Relaxed structures: Ti2MoCu

In Ti2MoCu, every Cu atom was replaced by Ni or Ru. Each began in the structure of Ti2MoCu, and the atoms and the lattice relaxed within its symmetry.

Ti2MoCu (P4/mmm), relaxed in TM (VASP):
{"group": "P4/mmm", "cell": {"a": 3.169, "c": 5.96}, "sites": [["Cu", "1d", 0.5, 0.5, 0.5], ["Mo", "1c", 0.5, 0.5, 0], ["Ti", "2g", 0, 0, 0.2465]]}

Ti2MoCu (P4/mmm), relaxed in SCAN (GPAW):
{"group": "P4/mmm", "cell": {"a": 3.168, "c": 5.968}, "sites": [["Cu", "1d", 0.5, 0.5, 0.5], ["Mo", "1c", 0.5, 0.5, 0], ["Ti", "2g", 0, 0, 0.2452]]}

Ti2MoCu (P4/mmm), relaxed in HSE03+SOC (our DFT code):
{"group": "P4/mmm", "cell": {"a": 3.183, "c": 5.994}, "sites": [["Cu", "1d", 0.5, 0.5, 0.5], ["Mo", "1c", 0.5, 0.5, 0], ["Ti", "2g", 0, 0, 0.2395]]}

Ti2MoNi (P4/mmm), relaxed in TM (VASP):
{"group": "P4/mmm", "cell": {"a": 3.109, "c": 6.013}, "sites": [["Mo", "1c", 0.5, 0.5, 0], ["Ni", "1d", 0.5, 0.5, 0.5], ["Ti", "2g", 0, 0, 0.253]]}

Ti2MoNi (P4/mmm), relaxed in HSE03+SOC (our DFT code):
{"group": "P4/mmm", "cell": {"a": 3.107, "c": 6.036}, "sites": [["Mo", "1c", 0.5, 0.5, 0], ["Ni", "1d", 0.5, 0.5, 0.5], ["Ti", "2g", 0, 0, 0.2501]]}

Ti2MoRu (P4/mmm), relaxed in rev-vdW-DF2 (VASP):
{"group": "P4/mmm", "cell": {"a": 3.088, "c": 6.271}, "sites": [["Mo", "1c", 0.5, 0.5, 0], ["Ru", "1d", 0.5, 0.5, 0.5], ["Ti", "2g", 0, 0, 0.2561]]}

Ti2MoRu (P4/mmm), relaxed in TM (VASP):
{"group": "P4/mmm", "cell": {"a": 3.089, "c": 6.288}, "sites": [["Mo", "1c", 0.5, 0.5, 0], ["Ru", "1d", 0.5, 0.5, 0.5], ["Ti", "2g", 0, 0, 0.2569]]}

Ti2MoRu (P4/mmm), relaxed in SCAN (GPAW):
{"group": "P4/mmm", "cell": {"a": 3.085, "c": 6.282}, "sites": [["Mo", "1c", 0.5, 0.5, 0], ["Ru", "1d", 0.5, 0.5, 0.5], ["Ti", "2g", 0, 0, 0.257]]}

Ti2MoRu (P4/mmm), relaxed in HSE06 (our DFT code):
{"group": "P4/mmm", "cell": {"a": 3.074, "c": 6.292}, "sites": [["Mo", "1c", 0.5, 0.5, 0], ["Ru", "1d", 0.5, 0.5, 0.5], ["Ti", "2g", 0, 0, 0.2573]]}

Ti2MoRu (P4/mmm), relaxed in HSE03+SOC (our DFT code):
{"group": "P4/mmm", "cell": {"a": 3.078, "c": 6.29}, "sites": [["Mo", "1c", 0.5, 0.5, 0], ["Ru", "1d", 0.5, 0.5, 0.5], ["Ti", "2g", 0, 0, 0.257]]}
